Zr2NbTe2 (I4/mmm)

This crystal was derived from Hf2NbTe2 (I4/mmm) by replacing Hf by Zr.

How was it computed?
We optimised the atoms and lattice with plane-wave rVV10 in our DFT code, keeping the symmetry. For comparison we relaxed it with the hybrid HSE06+D3(BJ) (our DFT code) and r2SCAN+D3(BJ) (our DFT code).

Computing times, on virtual CPUs of a shared Intel Xeon server
Method | k-points | One run
rVV10 (our DFT code) | 10×10×10 | 83 s on 1 CPU
r2SCAN+D3(BJ) (our DFT code) | 10×10×10 | 42 s on 1 CPU
HSE06+D3(BJ) (our DFT code) | 8×8×8 | 65 s on 6 CPUs
PBEsol+DMFT (w2dynamics) | 10×10×10 | not given
One run is the wall time to compute the 5-atom cell from scratch, at fixed geometry with those k-points, plus any analysis of its bands, orbitals and charges, which differs between methods. DMFT's k-points and times are for primitive cells, which can have fewer atoms, and one run covers its bands and all the iterations of its loop.

HSE06+D3(BJ) (our DFT code): In tests on layered crystals, this functional made a layer's own lattice about 1% too small, and put the layers about 3% too close. HSE06+D3(BJ) tends to make a metal's bands too wide and its moments too large, so a GGA is often nearer to measurement. The density of states is a broadened average over interpolated bands, and can be 20% or more from the value at the Fermi level itself. The geometry comes from the rVV10 functional, which tends to make lattice constants too large, by up to about 3%.

What does the calculation predict?
Formation energy (eV/atom): rVV10 gives −0.596, HSE06+D3(BJ) gives −0.827, r2SCAN+D3(BJ) gives −0.770
Volume per atom (Å³): rVV10 gives 25.27, HSE06+D3(BJ) gives 22.04, r2SCAN+D3(BJ) gives 24.25
Bulk modulus (GPa): rVV10 gives 53, r2SCAN+D3(BJ) gives 57
Density of states at E_F (states/eV per atom): rVV10 gives 0.55, HSE06+D3(BJ) gives 0.40, r2SCAN+D3(BJ) gives 0.50
Shear modulus (GPa): rVV10 gives 32, r2SCAN+D3(BJ) gives 38

It has no band gap in rVV10, and the states at the Fermi level are mainly Zr d and Nb d. It has none in HSE06+D3(BJ) either. VdW-DF2 in the program VASP disagrees on the volume per atom, giving 27.55 Å³. Dynamical mean-field theory (PBEsol+DMFT in w2dynamics; U = 3 eV and J = 0.48 eV on Nb d; a static U of 2 eV on Te p) describes the paramagnet at 600 K. Such results depend on U and J, and some true Mott insulators stay metals. The paramagnet is a Fermi liquid. It has a mass enhancement of 1.1 and no large unscreened d moment.

What is known of its stability?
At 0 K, rVV10 finds no imaginary vibration at the zone centre.

Where are the atoms?
The crystal is tetragonal (I4/mmm). Its primitive cell in POSCAR format:
Zr2NbTe2
1.0
0 -3.7216 0
-3.7216 0 0
1.8608 -1.8608 -9.1215
Nb Te Zr
1 2 2
Direct
0 0 0
0.1657 0.8343 0.6686
0.8343 0.1657 0.3314
0.4108 0.5892 0.1785
0.5892 0.4108 0.8215